Relaxed structures: Ca4OS3

Shear strain was applied to Ca4OS3 between [100] and [010]. The strain is the decrease of the right angle between them, in hundredths of a radian. Indices refer to the conventional cell of the ordered crystal (Pmn21). Only the atoms relaxed in the strained cells.

Ca4OS3 (Pmn21), relaxed in HSE06 (our DFT code):
{"group": "Pmn2_1", "cell": {"a": 9.082, "b": 7.89, "c": 5.639}, "sites": [["Ca", "2a", 0, 0.181, 0.511], ["Ca", "2a", 0, 0.8825, 0.9595], ["Ca", "4b", 0.2243, 0.3169, 0.9605], ["O", "2a", 0, 0.1768, 0.9135], ["S", "2a", 0, 0.8477, 0.4542], ["S", "4b", 0.2414, 0.6686, 0.9547]]}

Ca4OS3 (Pmn21), relaxed in PBEsol (our DFT code):
{"group": "Pmn2_1", "cell": {"a": 8.991, "b": 7.824, "c": 5.563}, "sites": [["Ca", "2a", 0, 0.1815, 0.5075], ["Ca", "2a", 0, 0.883, 0.9598], ["Ca", "4b", 0.2247, 0.3169, 0.9607], ["O", "2a", 0, 0.1773, 0.914], ["S", "2a", 0, 0.8473, 0.455], ["S", "4b", 0.2401, 0.6679, 0.9555]]}

Ca4OS3 (Pmn21), relaxed in r2SCAN (our DFT code):
{"group": "Pmn2_1", "cell": {"a": 9.066, "b": 7.89, "c": 5.628}, "sites": [["Ca", "2a", 0, 0.1812, 0.5093], ["Ca", "2a", 0, 0.8827, 0.9595], ["Ca", "4b", 0.2245, 0.317, 0.9605], ["O", "2a", 0, 0.177, 0.9143], ["S", "2a", 0, 0.848, 0.4545], ["S", "4b", 0.241, 0.6682, 0.9549]]}

Ca4OS3 (Pmn21), relaxed in BEEF-vdW (VASP):
{"group": "Pmn2_1", "cell": {"a": 9.142, "b": 7.939, "c": 5.704}, "sites": [["Ca", "2a", 0, 0.1801, 0.5101], ["Ca", "2a", 0, 0.8805, 0.9601], ["Ca", "4b", 0.2249, 0.3172, 0.9611], ["O", "2a", 0, 0.1764, 0.9143], ["S", "2a", 0, 0.8473, 0.4537], ["S", "4b", 0.2421, 0.6686, 0.9541]]}

Ca4OS3 (Pmn21), relaxed in PBE0 (our DFT code):
{"group": "Pmn2_1", "cell": {"a": 9.079, "b": 7.888, "c": 5.636}, "sites": [["Ca", "2a", 0, 0.181, 0.5107], ["Ca", "2a", 0, 0.8825, 0.9595], ["Ca", "4b", 0.2243, 0.3169, 0.9605], ["O", "2a", 0, 0.1768, 0.9136], ["S", "2a", 0, 0.8477, 0.4542], ["S", "4b", 0.2414, 0.6686, 0.9547]]}

Ca4OS3 (Pmn21), relaxed in BLYP (SIESTA):
{"group": "Pmn2_1", "cell": {"a": 9.226, "b": 8.013, "c": 5.753}, "sites": [["Ca", "2a", 0, 0.1809, 0.5128], ["Ca", "2a", 0, 0.8823, 0.9599], ["Ca", "4b", 0.2242, 0.3171, 0.9611], ["O", "2a", 0, 0.1771, 0.9133], ["S", "2a", 0, 0.8483, 0.4531], ["S", "4b", 0.2417, 0.669, 0.9536]]}

Ca4OS3 (Pmn21), +1.2% shear strain between [100] and [010], relaxed in HSE06 (our DFT code):
{"group": "P2_1", "cell": {"a": 7.89, "b": 5.639, "c": 9.082, "beta": 90.69}, "sites": [["Ca", "2a", 0.1175, 0.5405, 0.2508], ["Ca", "2a", 0.181, 0.489, 0.7512], ["Ca", "2a", 0.3165, 0.0394, 0.9765], ["Ca", "2a", 0.3173, 0.0396, 0.528], ["O", "2a", 0.1768, 0.0865, 0.7511], ["S", "2a", 0.1523, 0.0458, 0.2508], ["S", "2a", 0.3313, 0.5454, 0.4942], ["S", "2a", 0.3315, 0.5452, 0.0115]]}

Ca4OS3 (Pmn21), +1.2% shear strain between [100] and [010], relaxed in PBEsol (our DFT code):
{"group": "P2_1", "cell": {"a": 7.826, "b": 5.563, "c": 8.989, "beta": 90.69}, "sites": [["Ca", "2a", 0.117, 0.5402, 0.2508], ["Ca", "2a", 0.1815, 0.4925, 0.7512], ["Ca", "2a", 0.3166, 0.0392, 0.9771], ["Ca", "2a", 0.3174, 0.0394, 0.5276], ["O", "2a", 0.1773, 0.086, 0.7511], ["S", "2a", 0.1527, 0.045, 0.2508], ["S", "2a", 0.3321, 0.5446, 0.493], ["S", "2a", 0.3324, 0.5444, 0.0128]]}

Ca4OS3 (Pmn21), +1.2% shear strain between [100] and [010], relaxed in r2SCAN (our DFT code):
{"group": "P2_1", "cell": {"a": 7.891, "b": 5.628, "c": 9.065, "beta": 90.69}, "sites": [["Ca", "2a", 0.1173, 0.5405, 0.2511], ["Ca", "2a", 0.1812, 0.4907, 0.7515], ["Ca", "2a", 0.3166, 0.0394, 0.9771], ["Ca", "2a", 0.3175, 0.0396, 0.5281], ["O", "2a", 0.177, 0.0857, 0.7513], ["S", "2a", 0.152, 0.0455, 0.2511], ["S", "2a", 0.3317, 0.5452, 0.4942], ["S", "2a", 0.332, 0.5449, 0.0122]]}

Ca4OS3 (Pmn21), +1.2% shear strain between [100] and [010], relaxed in BEEF-vdW (VASP):
{"group": "P2_1", "cell": {"a": 7.939, "b": 5.704, "c": 9.143, "beta": 90.69}, "sites": [["Ca", "2a", 0.1194, 0.5399, 0.2507], ["Ca", "2a", 0.1803, 0.4899, 0.751], ["Ca", "2a", 0.3169, 0.0388, 0.9771], ["Ca", "2a", 0.3176, 0.039, 0.5272], ["O", "2a", 0.1765, 0.0857, 0.751], ["S", "2a", 0.1526, 0.0463, 0.2506], ["S", "2a", 0.3314, 0.546, 0.4947], ["S", "2a", 0.3316, 0.5458, 0.0107]]}

Ca4OS3 (Pmn21), +1.2% shear strain between [100] and [010], relaxed in PBE0 (our DFT code):
{"group": "P2_1", "cell": {"a": 7.888, "b": 5.636, "c": 9.079, "beta": 90.69}, "sites": [["Ca", "2a", 0.1175, 0.5405, 0.2508], ["Ca", "2a", 0.181, 0.4893, 0.7512], ["Ca", "2a", 0.3165, 0.0394, 0.9766], ["Ca", "2a", 0.3174, 0.0396, 0.528], ["O", "2a", 0.1768, 0.0864, 0.7511], ["S", "2a", 0.1523, 0.0458, 0.2508], ["S", "2a", 0.3313, 0.5454, 0.4942], ["S", "2a", 0.3315, 0.5452, 0.0115]]}

Ca4OS3 (Pmn21), +1.2% shear strain between [100] and [010], relaxed in BLYP (SIESTA):
{"group": "P2_1", "cell": {"a": 8.013, "b": 5.753, "c": 9.227, "beta": 90.69}, "sites": [["Ca", "2a", 0.1178, 0.5401, 0.2507], ["Ca", "2a", 0.1808, 0.4872, 0.7511], ["Ca", "2a", 0.3167, 0.0388, 0.9763], ["Ca", "2a", 0.3175, 0.0391, 0.528], ["O", "2a", 0.177, 0.0867, 0.751], ["S", "2a", 0.1518, 0.0469, 0.2507], ["S", "2a", 0.3309, 0.5465, 0.4944], ["S", "2a", 0.3311, 0.5463, 0.011]]}

Ca4OS3 (Pmn21), +2.4% shear strain between [100] and [010], relaxed in HSE06 (our DFT code):
{"group": "P2_1", "cell": {"a": 7.891, "b": 5.639, "c": 9.082, "beta": 91.38}, "sites": [["Ca", "2a", 0.1176, 0.5405, 0.2516], ["Ca", "2a", 0.181, 0.489, 0.7523], ["Ca", "2a", 0.3162, 0.0393, 0.9787], ["Ca", "2a", 0.3179, 0.0397, 0.5303], ["O", "2a", 0.1768, 0.0865, 0.7521], ["S", "2a", 0.1524, 0.0458, 0.2515], ["S", "2a", 0.3314, 0.5455, 0.4971], ["S", "2a", 0.3318, 0.5451, 0.0143]]}

Ca4OS3 (Pmn21), +2.4% shear strain between [100] and [010], relaxed in PBEsol (our DFT code):
{"group": "P2_1", "cell": {"a": 7.826, "b": 5.563, "c": 8.99, "beta": 91.38}, "sites": [["Ca", "2a", 0.117, 0.5402, 0.2522], ["Ca", "2a", 0.1814, 0.4925, 0.753], ["Ca", "2a", 0.3162, 0.0391, 0.98], ["Ca", "2a", 0.3181, 0.0396, 0.5307], ["O", "2a", 0.1772, 0.086, 0.7528], ["S", "2a", 0.1528, 0.045, 0.2523], ["S", "2a", 0.3322, 0.5447, 0.4966], ["S", "2a", 0.3328, 0.5443, 0.0164]]}

Ca4OS3 (Pmn21), +2.4% shear strain between [100] and [010], relaxed in r2SCAN (our DFT code):
{"group": "P2_1", "cell": {"a": 7.891, "b": 5.628, "c": 9.066, "beta": 91.38}, "sites": [["Ca", "2a", 0.1174, 0.5405, 0.2522], ["Ca", "2a", 0.1812, 0.4907, 0.753], ["Ca", "2a", 0.3162, 0.0393, 0.9797], ["Ca", "2a", 0.3182, 0.0398, 0.5308], ["O", "2a", 0.1769, 0.0857, 0.7527], ["S", "2a", 0.1521, 0.0456, 0.2522], ["S", "2a", 0.3318, 0.5453, 0.4975], ["S", "2a", 0.3323, 0.5448, 0.0154]]}

Ca4OS3 (Pmn21), +2.4% shear strain between [100] and [010], relaxed in BEEF-vdW (VASP):
{"group": "P2_1", "cell": {"a": 7.94, "b": 5.704, "c": 9.143, "beta": 91.38}, "sites": [["Ca", "2a", 0.1195, 0.5399, 0.2514], ["Ca", "2a", 0.1803, 0.4899, 0.752], ["Ca", "2a", 0.3166, 0.0387, 0.9791], ["Ca", "2a", 0.3181, 0.0392, 0.5293], ["O", "2a", 0.1764, 0.0857, 0.7519], ["S", "2a", 0.1526, 0.0463, 0.2513], ["S", "2a", 0.3314, 0.5461, 0.4975], ["S", "2a", 0.3319, 0.5457, 0.0134]]}

Ca4OS3 (Pmn21), +2.4% shear strain between [100] and [010], relaxed in PBE0 (our DFT code):
{"group": "P2_1", "cell": {"a": 7.888, "b": 5.636, "c": 9.08, "beta": 91.38}, "sites": [["Ca", "2a", 0.1176, 0.5405, 0.2516], ["Ca", "2a", 0.181, 0.4893, 0.7523], ["Ca", "2a", 0.3162, 0.0393, 0.9788], ["Ca", "2a", 0.3179, 0.0397, 0.5303], ["O", "2a", 0.1768, 0.0864, 0.7522], ["S", "2a", 0.1524, 0.0458, 0.2515], ["S", "2a", 0.3314, 0.5455, 0.4971], ["S", "2a", 0.3318, 0.5451, 0.0143]]}

Ca4OS3 (Pmn21), +2.4% shear strain between [100] and [010], relaxed in BLYP (SIESTA):
{"group": "P2_1", "cell": {"a": 8.013, "b": 5.753, "c": 9.227, "beta": 91.38}, "sites": [["Ca", "2a", 0.1179, 0.5401, 0.2515], ["Ca", "2a", 0.1808, 0.4872, 0.7521], ["Ca", "2a", 0.3165, 0.0387, 0.9784], ["Ca", "2a", 0.318, 0.0392, 0.5302], ["O", "2a", 0.177, 0.0867, 0.752], ["S", "2a", 0.1519, 0.0469, 0.2514], ["S", "2a", 0.3309, 0.5466, 0.4972], ["S", "2a", 0.3314, 0.5462, 0.0137]]}

Ca4OS3 (Pmn21), +3.6% shear strain between [100] and [010], relaxed in HSE06 (our DFT code):
{"group": "P2_1", "cell": {"a": 7.892, "b": 5.639, "c": 9.083, "beta": 92.06}, "sites": [["Ca", "2a", 0.1177, 0.5405, 0.2524], ["Ca", "2a", 0.1809, 0.489, 0.7534], ["Ca", "2a", 0.316, 0.0391, 0.9809], ["Ca", "2a", 0.3185, 0.0399, 0.5327], ["O", "2a", 0.1767, 0.0865, 0.7532], ["S", "2a", 0.1524, 0.0458, 0.2522], ["S", "2a", 0.3315, 0.5456, 0.4999], ["S", "2a", 0.3322, 0.545, 0.0171]]}

Ca4OS3 (Pmn21), +3.6% shear strain between [100] and [010], relaxed in PBEsol (our DFT code):
{"group": "P2_1", "cell": {"a": 7.827, "b": 5.563, "c": 8.991, "beta": 92.06}, "sites": [["Ca", "2a", 0.1172, 0.5403, 0.2539], ["Ca", "2a", 0.1814, 0.4926, 0.7551], ["Ca", "2a", 0.3158, 0.039, 0.9831], ["Ca", "2a", 0.3191, 0.0397, 0.534], ["O", "2a", 0.1772, 0.086, 0.7547], ["S", "2a", 0.1529, 0.045, 0.2541], ["S", "2a", 0.3324, 0.5448, 0.5005], ["S", "2a", 0.3333, 0.5441, 0.0202]]}

Ca4OS3 (Pmn21), +3.6% shear strain between [100] and [010], relaxed in r2SCAN (our DFT code):
{"group": "P2_1", "cell": {"a": 7.892, "b": 5.628, "c": 9.067, "beta": 92.06}, "sites": [["Ca", "2a", 0.1175, 0.5405, 0.2534], ["Ca", "2a", 0.1812, 0.4907, 0.7546], ["Ca", "2a", 0.3159, 0.0391, 0.9823], ["Ca", "2a", 0.319, 0.0399, 0.5336], ["O", "2a", 0.1769, 0.0857, 0.7542], ["S", "2a", 0.1521, 0.0456, 0.2535], ["S", "2a", 0.332, 0.5454, 0.5009], ["S", "2a", 0.3328, 0.5447, 0.0187]]}

Ca4OS3 (Pmn21), +3.6% shear strain between [100] and [010], relaxed in BEEF-vdW (VASP):
{"group": "P2_1", "cell": {"a": 7.94, "b": 5.704, "c": 9.144, "beta": 92.06}, "sites": [["Ca", "2a", 0.1196, 0.5399, 0.2521], ["Ca", "2a", 0.1802, 0.4898, 0.7531], ["Ca", "2a", 0.3164, 0.0386, 0.9811], ["Ca", "2a", 0.3186, 0.0393, 0.5315], ["O", "2a", 0.1764, 0.0857, 0.7529], ["S", "2a", 0.1527, 0.0463, 0.2519], ["S", "2a", 0.3316, 0.5462, 0.5002], ["S", "2a", 0.3322, 0.5456, 0.0161]]}

Ca4OS3 (Pmn21), +3.6% shear strain between [100] and [010], relaxed in PBE0 (our DFT code):
{"group": "P2_1", "cell": {"a": 7.889, "b": 5.636, "c": 9.08, "beta": 92.06}, "sites": [["Ca", "2a", 0.1177, 0.5405, 0.2524], ["Ca", "2a", 0.181, 0.4893, 0.7535], ["Ca", "2a", 0.316, 0.0391, 0.981], ["Ca", "2a", 0.3185, 0.0399, 0.5327], ["O", "2a", 0.1767, 0.0864, 0.7533], ["S", "2a", 0.1524, 0.0458, 0.2523], ["S", "2a", 0.3316, 0.5456, 0.5], ["S", "2a", 0.3322, 0.545, 0.0172]]}

Ca4OS3 (Pmn21), +3.6% shear strain between [100] and [010], relaxed in BLYP (SIESTA):
{"group": "P2_1", "cell": {"a": 8.014, "b": 5.753, "c": 9.228, "beta": 92.06}, "sites": [["Ca", "2a", 0.118, 0.5401, 0.2522], ["Ca", "2a", 0.1806, 0.4872, 0.7531], ["Ca", "2a", 0.3163, 0.0387, 0.9805], ["Ca", "2a", 0.3185, 0.0393, 0.5323], ["O", "2a", 0.1769, 0.0868, 0.753], ["S", "2a", 0.152, 0.0469, 0.2521], ["S", "2a", 0.3311, 0.5466, 0.5], ["S", "2a", 0.3317, 0.5461, 0.0163]]}
